Trigonal Sc3IrO6 from first principles

The starting structure is a calculated one from the Alexandria database (agm006023191).

How was it computed?
The geometry is from r2SCAN (VASP, 520 eV cutoff) under symmetry constraints. Single-point runs followed with the hybrid HSE06 (VASP).

Computing times, on virtual CPUs of a shared Intel Xeon server
Method | k-points | One run
r2SCAN (VASP) | 4×4×4 | not given
r2SCAN (GPAW) | 4×4×4 | 38 min on 8 CPUs
r2SCAN-L (VASP) | 4×4×4 | not given
LAK (VASP) | 4×4×4 | not given
r2SCAN0 (VASP) | 2×2×2 | not given
HSE06 (VASP) | 2×2×2 | not given
HSE06+BSE (VASP) | 4×4×4 | not given
One run is the wall time to compute the 20-atom cell from scratch, at fixed geometry with those k-points, plus any analysis of its bands, orbitals and charges, which differs between methods. The time of a method with +BSE in its name includes its semilocal bands and screening, but not the run whose gap it borrows.

Spin-orbit coupling is left out of the properties listed below, though the crystal holds Ir.

Where are the atoms?
The crystal is trigonal (R-3). Its primitive cell in extended XYZ format, in Å:
20
Lattice="0 -5.1267 3.4678 4.4398 2.5633 3.4678 -4.4398 2.5633 3.4678" pbc="T T T"
O 1.814 -0.163 4.172
O -1.814 0.163 6.231
O -0.766 1.653 4.172
O 0.766 -1.653 6.231
O -1.048 -1.49 4.172
O 1.048 1.49 6.231
O -2.909 -2.775 5.575
O 2.909 2.775 4.828
O 3.858 -1.131 5.575
O -3.858 1.131 4.828
O -0.949 3.907 5.575
O 0.949 -3.907 4.828
Sc -2.262 2.236 5.608
Sc 2.262 -2.236 4.795
Sc -0.806 -3.077 5.608
Sc 0.806 3.077 4.795
Sc 3.068 0.841 5.608
Sc -3.068 -0.841 4.795
Ir 0 0 0
Ir 0 0 5.202

What is known of its stability?
At 0 K, the machine-learned potential SevenNet-l3i5 finds no imaginary vibration at the zone centre.

What does the calculation predict?
Band gap (eV): r2SCAN gives 2.46, HSE06 gives 3.87
Formation energy (eV/atom): r2SCAN gives −3.060
Volume per atom (Å³): r2SCAN gives 11.84

In r2SCAN the gap is direct; the valence edge is mainly Ir d and O p; the conduction edge is mainly Ir d and Sc d. r2SCAN0 typically makes a semiconductor's gap 0.7 eV too wide. The hybrid r2SCAN0 in the program VASP disagrees on the band gap, giving 4.95 eV. Excitons were added by the Bethe-Salpeter equation (HSE06+BSE, in VASP), on r2SCAN bands moved rigidly to the gap of HSE06. In tests, such excitons' binding energies lay 10 to 90% above those of published calculations. The ions are held still. In a polar crystal their screening weakens the real binding, at times severalfold if it is well under 1 eV. In HSE06+BSE, the lowest direct exciton's binding energy is 1.75 eV. The binding energy counts from the smallest direct gap, and that exciton is dark or weak.